Relaxed structures: In7GaSe5S3

In a sheet of In7GaSe5S3, one In atom in 14 (site 1 of 7) was replaced by Ge or Sn. All runs used one cell of 32 atoms, in which the atoms and the in-plane lattice relaxed.

A sheet of In7GaSe5S3, relaxed in r2SCAN:
32
Lattice="3.9416 13.6632 0 -7.8832 0 0 0 0 18.4781" pbc="T T F"
Se -1.971 7.969 6.497
Se 1.971 7.969 6.497
Se -5.912 1.107 6.65
Se -1.971 1.107 6.65
S -3.942 4.563 6.688
S 0 4.563 6.688
S -3.942 11.431 6.716
S 0 11.431 6.716
In -5.912 3.456 7.834
In -1.971 3.456 7.834
In -3.942 6.824 7.824
In 0 6.824 7.824
In -1.971 10.268 7.791
In 1.971 10.268 7.791
In -3.942 13.63 7.99
In 0 13.63 7.99
In -5.912 3.433 10.62
In -1.971 3.433 10.62
In -3.942 6.872 10.628
In 0 6.872 10.628
In -1.971 10.264 10.576
In 1.971 10.264 10.576
Ga -3.942 13.611 10.631
Ga 0 13.611 10.631
Se -5.912 1.017 11.732
Se -1.971 1.017 11.732
S -1.971 8.018 11.749
S 1.971 8.018 11.749
Se -3.942 11.476 11.85
Se 0 11.476 11.85
Se -3.942 4.578 11.953
Se 0 4.578 11.953

A sheet of In7GaSe5S3, relaxed in PBEsol:
32
Lattice="3.9047 13.5312 0 -7.8095 0 0 0 0 18.4781" pbc="T T F"
Se -1.952 7.891 6.491
Se 1.952 7.891 6.491
Se -5.857 1.093 6.64
Se -1.952 1.093 6.64
S -3.905 4.52 6.677
S 0 4.52 6.677
S -3.905 11.323 6.706
S 0 11.323 6.706
In -5.857 3.423 7.841
In -1.952 3.423 7.841
In -3.905 6.758 7.837
In 0 6.758 7.837
In -1.952 10.168 7.801
In 1.952 10.168 7.801
In -3.905 13.498 8
In 0 13.498 8
In -5.857 3.403 10.606
In -1.952 3.403 10.606
In -3.905 6.805 10.617
In 0 6.805 10.617
In -1.952 10.163 10.566
In 1.952 10.163 10.566
Ga -3.905 13.482 10.623
Ga 0 13.482 10.623
Se -5.857 1.01 11.743
Se -1.952 1.01 11.743
S -1.952 7.939 11.758
S 1.952 7.939 11.758
Se -3.905 11.363 11.86
Se 0 11.363 11.86
Se -3.905 4.534 11.96
Se 0 4.534 11.96

A sheet of In7GaSe5S3, relaxed in r2SCAN+D3(BJ)-ATM:
32
Lattice="3.9247 13.6042 0 -7.8494 0 0 0 0 18.4781" pbc="T T F"
Se -1.962 7.934 6.495
Se 1.962 7.934 6.495
Se -5.887 1.1 6.65
Se -1.962 1.1 6.65
S -3.925 4.544 6.685
S 0 4.544 6.685
S -3.925 11.383 6.714
S 0 11.383 6.714
In -5.887 3.441 7.836
In -1.962 3.441 7.836
In -3.925 6.795 7.828
In 0 6.795 7.828
In -1.962 10.223 7.794
In 1.962 10.223 7.794
In -3.925 13.571 7.997
In 0 13.571 7.997
In -5.887 3.42 10.614
In -1.962 3.42 10.614
In -3.925 6.842 10.624
In 0 6.842 10.624
In -1.962 10.219 10.571
In 1.962 10.219 10.571
Ga -3.925 13.553 10.631
Ga 0 13.553 10.631
Se -5.887 1.015 11.733
Se -1.962 1.015 11.733
S -1.962 7.983 11.751
S 1.962 7.983 11.751
Se -3.925 11.425 11.852
Se 0 11.425 11.852
Se -3.925 4.558 11.954
Se 0 4.558 11.954

A sheet of In7GaSe5S3, relaxed in HSE06:
32
Lattice="3.9433 13.6742 0 -7.8866 0 0 0 0 18.4781" pbc="T T F"
Se -1.972 7.976 6.507
Se 1.972 7.976 6.507
Se -5.915 1.11 6.65
Se -1.972 1.11 6.65
S -3.943 4.567 6.703
S 0 4.567 6.703
S -3.943 11.437 6.726
S 0 11.437 6.726
In -5.915 3.457 7.834
In -1.972 3.457 7.834
In -3.943 6.829 7.824
In 0 6.829 7.824
In -1.972 10.276 7.792
In 1.972 10.276 7.792
In -3.943 13.642 7.978
In 0 13.642 7.978
In -5.915 3.433 10.623
In -1.972 3.433 10.623
In -3.943 6.878 10.629
In 0 6.878 10.629
In -1.972 10.273 10.581
In 1.972 10.273 10.581
Ga -3.943 13.624 10.626
Ga 0 13.624 10.626
Se -5.915 1.019 11.729
Se -1.972 1.019 11.729
S -1.972 8.024 11.737
S 1.972 8.024 11.737
Se -3.943 11.485 11.845
Se 0 11.485 11.845
Se -3.943 4.582 11.944
Se 0 4.582 11.944

Ge substituting for In (site 1 of 7) in a sheet of In7GaSe5S3, 1 in 14, relaxed in r2SCAN:
32
Lattice="3.9518 13.6111 0 -7.9035 0 0 0 0 18.4781" pbc="T T F"
Se -1.976 7.932 6.474
Se 1.976 7.942 6.478
Se -1.976 1.093 6.648
S -3.959 4.503 6.715
S 0.007 4.503 6.715
S -3.938 11.431 6.716
S -0.014 11.431 6.716
Se -5.928 1.244 6.758
Ge -5.928 3.541 7.742
In -3.951 6.801 7.808
In -0.001 6.801 7.808
In -1.976 10.237 7.775
In 1.976 10.257 7.763
In -1.976 3.42 7.866
In -3.94 0.002 8.033
In -0.011 0.002 8.033
In -5.928 3.372 10.55
In -1.976 3.396 10.639
In -3.951 6.835 10.61
In -0.001 6.835 10.61
In -1.976 10.212 10.563
In 1.976 10.213 10.554
Ga -3.955 13.549 10.671
Ga 0.003 13.549 10.671
S -1.976 7.969 11.732
S 1.976 7.971 11.726
Se -5.928 0.98 11.763
Se -1.976 0.996 11.777
Se -3.954 11.399 11.848
Se 0.003 11.399 11.848
Se -3.964 4.547 11.923
Se 0.012 4.547 11.923

Ge substituting for In (site 1 of 7) in a sheet of In7GaSe5S3, 1 in 14, relaxed in PBEsol:
32
Lattice="3.9151 13.4808 0 -7.8302 0 0 0 0 18.4781" pbc="T T F"
Se -1.958 7.853 6.469
Se 1.958 7.865 6.473
Se -1.958 1.081 6.633
Se -5.873 1.222 6.746
S -3.922 4.459 6.713
S 0.007 4.459 6.713
S -3.901 11.324 6.705
S -0.014 11.324 6.705
Ge -5.873 3.506 7.747
In -3.915 6.738 7.824
In 0 6.738 7.824
In -1.958 10.138 7.784
In 1.958 10.16 7.774
In -1.958 3.382 7.88
In -3.901 0.002 8.041
In -0.014 0.002 8.041
In -5.873 3.345 10.526
In 1.958 10.115 10.544
In -1.958 3.362 10.63
In -3.914 6.771 10.602
In -0.001 6.771 10.602
In -1.958 10.113 10.551
Ga -3.92 13.422 10.66
Ga 0.005 13.422 10.66
S -1.958 7.891 11.744
S 1.958 7.894 11.737
Se -5.873 0.981 11.764
Se -1.958 0.987 11.792
Se -3.932 4.501 11.927
Se 0.017 4.501 11.927
Se -3.917 11.289 11.857
Se 0.002 11.289 11.857

Ge substituting for In (site 1 of 7) in a sheet of In7GaSe5S3, 1 in 14, relaxed in r2SCAN+D3(BJ)-ATM:
32
Lattice="3.9337 13.5504 0 -7.8675 0 0 0 0 18.4781" pbc="T T F"
Se -1.967 7.899 6.472
Se 1.967 7.908 6.476
Se -1.967 1.087 6.648
S -3.938 4.485 6.708
S 0.004 4.485 6.708
S -3.919 11.384 6.715
S -0.014 11.384 6.715
Se -5.901 1.238 6.758
Ge -5.901 3.529 7.739
In -3.933 6.771 7.813
In -0.001 6.771 7.813
In -1.967 10.193 7.779
In 1.967 10.213 7.766
In -1.967 3.405 7.87
In -3.922 0.004 8.042
In -0.011 0.004 8.042
In -5.901 3.356 10.538
In 1.967 10.166 10.548
In -1.967 3.38 10.634
In -3.933 6.802 10.605
In -0.001 6.802 10.605
In -1.967 10.164 10.558
Ga -3.936 13.487 10.672
Ga 0.002 13.487 10.672
S -1.967 7.93 11.734
S 1.967 7.934 11.728
Se -5.901 0.979 11.766
Se -1.967 0.992 11.781
Se -3.948 4.524 11.923
Se 0.014 4.524 11.923
Se -3.936 11.345 11.851
Se 0.003 11.345 11.851

Ge substituting for In (site 1 of 7) in a sheet of In7GaSe5S3, 1 in 14, relaxed in HSE06:
32
Lattice="3.9568 13.626 0 -7.9136 0 0 0 0 18.4781" pbc="T T F"
Se -1.978 7.946 6.484
Se 1.978 7.948 6.492
Se -1.978 1.101 6.648
S -3.969 4.505 6.74
S 0.012 4.505 6.74
S -3.946 11.438 6.726
S -0.011 11.438 6.726
Se -5.935 1.242 6.761
Ge -5.935 3.537 7.748
In -3.952 6.809 7.809
In -0.005 6.809 7.809
In -1.978 10.252 7.773
In 1.978 10.265 7.764
In -1.978 3.426 7.868
In -3.942 0.001 8.018
In -0.015 0.001 8.018
In -5.935 3.377 10.553
In -1.978 3.393 10.643
In -3.954 6.847 10.612
In -0.003 6.847 10.612
In -1.978 10.224 10.565
In 1.978 10.225 10.558
Ga -3.963 13.565 10.663
Ga 0.006 13.565 10.663
Se -5.935 0.985 11.75
S -1.978 7.979 11.72
S 1.978 7.979 11.713
Se -1.978 0.996 11.777
Se -3.959 11.412 11.841
Se 0.002 11.412 11.841
Se -3.969 4.553 11.91
Se 0.012 4.553 11.91

Sn substituting for In (site 1 of 7) in a sheet of In7GaSe5S3, 1 in 14, relaxed in r2SCAN:
32
Lattice="3.9671 13.6416 0 -7.9341 0 0 0 0 18.4781" pbc="T T F"
Se -1.984 8.024 6.454
Se 1.984 7.976 6.462
S -3.841 4.581 6.57
S -0.126 4.581 6.57
Se -1.984 1.087 6.701
S -3.955 11.478 6.737
S -0.012 11.478 6.737
Se -5.951 1.23 6.754
In -1.984 3.45 7.846
Sn -5.951 3.686 7.783
In -3.944 6.832 7.754
In -0.023 6.832 7.754
In -1.984 10.295 7.793
In 1.984 10.29 7.76
In -7.929 0.011 8.067
In -3.972 0.011 8.067
In 1.984 10.209 10.546
In -1.984 3.396 10.632
In -3.966 6.82 10.564
In -0.002 6.82 10.564
In -1.984 10.223 10.575
In -5.951 3.291 10.719
Ga -3.957 13.552 10.709
Ga -0.01 13.552 10.709
S 1.984 7.947 11.677
S -1.984 7.955 11.689
Se -1.984 0.992 11.774
Se -5.951 0.876 11.887
Se -3.95 4.564 11.941
Se -0.017 4.564 11.941
Se -3.983 11.387 11.858
Se 0.016 11.387 11.858

Sn substituting for In (site 1 of 7) in a sheet of In7GaSe5S3, 1 in 14, relaxed in PBEsol:
32
Lattice="3.9287 13.5121 0 -7.8573 0 0 0 0 18.4781" pbc="T T F"
Se -1.964 7.947 6.448
Se 1.964 7.903 6.454
S -3.802 4.539 6.566
S -0.126 4.539 6.566
Se -1.964 1.073 6.689
Se -5.893 1.216 6.743
S -3.916 11.376 6.727
S -0.012 11.376 6.727
Sn -5.893 3.659 7.797
In -3.908 6.77 7.767
In -0.021 6.77 7.767
In -1.964 10.199 7.801
In 1.964 10.195 7.769
In -1.964 3.414 7.859
In -7.851 0.013 8.076
In -3.935 0.013 8.076
In 1.964 10.109 10.535
In -1.964 3.361 10.622
In -3.929 6.753 10.552
In 0 6.753 10.552
In -1.964 10.123 10.564
In -5.893 3.256 10.705
Ga -3.92 13.425 10.699
Ga -0.009 13.425 10.699
S -1.964 7.874 11.696
S 1.964 7.869 11.687
Se -1.964 0.983 11.788
Se -5.893 0.866 11.897
Se -3.912 4.521 11.946
Se -0.016 4.521 11.946
Se -3.944 11.275 11.867
Se 0.015 11.275 11.867

Sn substituting for In (site 1 of 7) in a sheet of In7GaSe5S3, 1 in 14, relaxed in r2SCAN+D3(BJ)-ATM:
32
Lattice="3.9489 13.5724 0 -7.8979 0 0 0 0 18.4781" pbc="T T F"
Se -1.974 7.986 6.444
Se 1.974 7.943 6.453
S -3.825 4.554 6.562
S -0.124 4.554 6.562
Se -1.974 1.077 6.705
S -3.933 11.432 6.737
S -0.016 11.432 6.737
Se -5.923 1.25 6.767
In -3.927 6.799 7.75
In -0.022 6.799 7.75
In -1.974 3.433 7.848
Sn -5.923 3.698 7.804
In -1.974 10.243 7.795
In 1.974 10.246 7.758
In -7.888 0.021 8.081
In -3.959 0.021 8.081
In 1.974 10.154 10.535
In -1.974 3.375 10.626
In -3.949 6.778 10.551
In 0 6.778 10.551
In -1.974 10.163 10.569
In -5.923 3.257 10.717
Ga -3.936 13.48 10.715
Ga -0.013 13.48 10.715
S -1.974 7.904 11.686
S 1.974 7.902 11.672
Se -1.974 0.985 11.779
Se -5.923 0.863 11.907
Se -3.936 4.535 11.938
Se -0.013 4.535 11.938
Se -3.965 11.318 11.86
Se 0.016 11.318 11.86

Sn substituting for In (site 1 of 7) in a sheet of In7GaSe5S3, 1 in 14, relaxed in HSE06:
32
Lattice="3.9729 13.6613 0 -7.9458 0 0 0 0 18.4781" pbc="T T F"
Se -1.986 8.031 6.473
Se 1.986 7.98 6.481
S -3.845 4.587 6.596
S -0.128 4.587 6.596
Se -1.986 1.092 6.698
Se -5.959 1.207 6.744
S -3.965 11.481 6.747
S -0.008 11.481 6.747
Sn -5.959 3.665 7.766
In -3.949 6.839 7.762
In -0.024 6.839 7.762
In -1.986 10.309 7.794
In 1.986 10.296 7.765
In -1.986 3.451 7.851
In -3.973 0.002 8.047
In 0 0.002 8.047
In -1.986 3.401 10.639
In -3.97 6.838 10.573
In -0.003 6.838 10.573
In -1.986 10.245 10.58
In 1.986 10.23 10.556
In -5.959 3.316 10.713
Ga -3.966 13.579 10.696
Ga -0.007 13.579 10.696
S -1.986 7.974 11.68
S 1.986 7.964 11.671
Se -1.986 0.996 11.769
Se -5.959 0.896 11.86
Se -3.955 4.575 11.934
Se -0.018 4.575 11.934
Se -3.987 11.412 11.851
Se 0.014 11.412 11.851
